Relaxed structures: GaPbTe

In GaPbTe, every Ga atom was replaced by Al or In. Each began in the structure of GaPbTe, and the atoms and the lattice relaxed within its symmetry.

AlPbTe (R-3m), held on the lattice of GaPbTe, relaxed in rev-vdW-DF2 (VASP):
{"group": "R-3m", "cell": {"a": 3.961, "c": 42.666}, "sites": [["Al", "6c", 0, 0, 0.2373], ["Pb", "6c", 0, 0, 0.3047], ["Te", "6c", 0, 0, 0.1281]]}
